Relaxed structures: KMgCuSe2

In KMgCuSe2, every K atom was replaced by Na, Rb, Ag or Cs. Each began in the structure of KMgCuSe2, and the atoms and the lattice relaxed within its symmetry.

KMgCuSe2 (P2/c), relaxed in MS-B86bl (VASP):
{"group": "P2/c", "cell": {"a": 7.587, "b": 5.596, "c": 6.886, "beta": 105.57}, "sites": [["Cu", "2b", 0.5, 0.5, 0], ["K", "2e", 0, 0.2808, 0.25], ["Mg", "2f", 0.5, 0.0028, 0.75], ["Se", "4g", 0.2807, 0.2144, 0.9361]]}

NaMgCuSe2 (P2/c), relaxed in PBEsol (our DFT code):
{"group": "P2/c", "cell": {"a": 6.777, "b": 4.985, "c": 6.915, "beta": 101.95}, "sites": [["Cu", "2b", 0.5, 0.5, 0], ["Mg", "2f", 0.5, 0.0047, 0.75], ["Na", "2e", 0, 0.3158, 0.25], ["Se", "4g", 0.2443, 0.2066, 0.9506]]}

NaMgCuSe2 (P2/c), relaxed in r2SCAN+SOC (our DFT code):
{"group": "P2/c", "cell": {"a": 6.792, "b": 5.111, "c": 6.92, "beta": 101.18}, "sites": [["Cu", "2b", 0.5, 0.5, 0], ["Mg", "2f", 0.5, 0.0047, 0.75], ["Na", "2e", 0, 0.3233, 0.25], ["Se", "4g", 0.2489, 0.2073, 0.9545]]}

NaMgCuSe2 (P2/c), relaxed in MS-B86bl (VASP):
{"group": "P2/c", "cell": {"a": 6.86, "b": 5.252, "c": 6.99, "beta": 99.77}, "sites": [["Cu", "2b", 0.5, 0.5, 0], ["Mg", "2f", 0.5, 0.003, 0.75], ["Na", "2e", 0, 0.3553, 0.25], ["Se", "4g", 0.2548, 0.2077, 0.9607]]}

RbMgCuSe2 (Cmme), relaxed in PBEsol (our DFT code):
{"group": "Cmme", "cell": {"a": 6.36, "b": 14.241, "c": 5.791}, "sites": [["Cu", "4c", 0, 0, 0], ["Mg", "4b", 0.25, 0, 0.5], ["Rb", "4g", 0, 0.25, 0.2323], ["Se", "8m", 0, 0.1119, 0.7251]]}

RbMgCuSe2 (started in Cmme), relaxed in r2SCAN+SOC (our DFT code):
{"group": "P2/c", "cell": {"a": 7.872, "b": 5.898, "c": 6.414, "beta": 114.05}, "sites": [["Cu", "2b", 0.5, 0.5, 0], ["Mg", "2f", 0.5, 0, 0.75], ["Rb", "2e", 0, 0.2687, 0.25], ["Se", "4g", 0.2821, 0.2231, 0.891]]}

AgMgCuSe2 (started in P2/c), unstable to distortion according to a learned potential, relaxed in PBEsol (our DFT code):
{"group": "Pccm", "cell": {"a": 4.709, "b": 6.538, "c": 6.876}, "sites": [["Ag", "2e", 0, 0, 0.25], ["Cu", "2d", 0.5, 0, 0], ["Mg", "2h", 0.5, 0.5, 0.25], ["Se", "4q", 0.2166, 0.2823, 0.5]]}

AgMgCuSe2 (started in P2/c), unstable to distortion according to a learned potential, relaxed in r2SCAN+SOC (our DFT code):
{"group": "Pccm", "cell": {"a": 4.945, "b": 6.568, "c": 6.856}, "sites": [["Ag", "2g", 0, 0.5, 0.25], ["Cu", "2b", 0.5, 0.5, 0], ["Mg", "2f", 0.5, 0, 0.25], ["Se", "4q", 0.2328, 0.2179, 0]]}

AgMgCuSe2 (P2/c), unstable to distortion according to a learned potential, relaxed in MS-B86bl (VASP):
{"group": "P2/c", "cell": {"a": 5.207, "b": 6.426, "c": 6.831, "beta": 90.02}, "sites": [["Ag", "2e", 0, 0.4999, 0.75], ["Cu", "2b", 0.5, 0.5, 0], ["Mg", "2f", 0.5, 0.0004, 0.75], ["Se", "4g", 0.2329, 0.2186, 0.0003]]}

CsMgCuSe2 (Cmme), relaxed in r2SCAN+SOC (our DFT code):
{"group": "Cmme", "cell": {"a": 6.484, "b": 14.728, "c": 6.068}, "sites": [["Cs", "4g", 0, 0.25, 0.7307], ["Cu", "4d", 0, 0, 0.5], ["Mg", "4a", 0.25, 0, 0], ["Se", "8m", 0, 0.1032, 0.2224]]}

CsMgCuSe2 (started in Cmme), relaxed in MS-B86bl (VASP):
{"group": "P2/c", "cell": {"a": 8.256, "b": 6.125, "c": 6.686, "beta": 113.84}, "sites": [["Cs", "2e", 0, 0.2679, 0.25], ["Cu", "2b", 0.5, 0.5, 0], ["Mg", "2f", 0.5, 0, 0.25], ["Se", "4g", 0.3001, 0.221, 0.9002]]}

RbMgCuSe2 (P2/c), held on the lattice of KMgCuSe2, relaxed in r2SCAN (our DFT code):
{"group": "P2/c", "cell": {"a": 7.437, "b": 5.602, "c": 6.637, "beta": 107.37}, "sites": [["Cu", "2b", 0.5, 0.5, 0], ["Mg", "2f", 0.5, 0.0027, 0.25], ["Rb", "2e", 0, 0.2789, 0.25], ["Se", "4g", 0.2767, 0.2164, 0.9206]]}

RbMgCuSe2 (P2/c), held on the lattice of KMgCuSe2, relaxed in PBEsol (our DFT code):
{"group": "P2/c", "cell": {"a": 7.403, "b": 5.505, "c": 6.576, "beta": 107.83}, "sites": [["Cu", "2b", 0.5, 0.5, 0], ["Mg", "2f", 0.5, 0.0033, 0.25], ["Rb", "2e", 0, 0.2768, 0.25], ["Se", "4g", 0.2714, 0.2183, 0.9164]]}

RbMgCuSe2 (P2/c), held on the lattice of KMgCuSe2, relaxed in r2SCAN+SOC (our DFT code):
{"group": "P2/c", "cell": {"a": 7.437, "b": 5.6, "c": 6.639, "beta": 107.35}, "sites": [["Cu", "2b", 0.5, 0.5, 0], ["Mg", "2f", 0.5, 0.0026, 0.25], ["Rb", "2e", 0, 0.279, 0.25], ["Se", "4g", 0.2767, 0.2163, 0.9208]]}

RbMgCuSe2 (P2/c), held on the lattice of KMgCuSe2, relaxed in MS-B86bl (VASP):
{"group": "P2/c", "cell": {"a": 7.587, "b": 5.596, "c": 6.886, "beta": 105.57}, "sites": [["Cu", "2b", 0.5, 0.5, 0], ["Mg", "2f", 0.5, 0.0011, 0.25], ["Rb", "2e", 0, 0.2825, 0.25], ["Se", "4g", 0.2833, 0.2129, 0.9326]]}
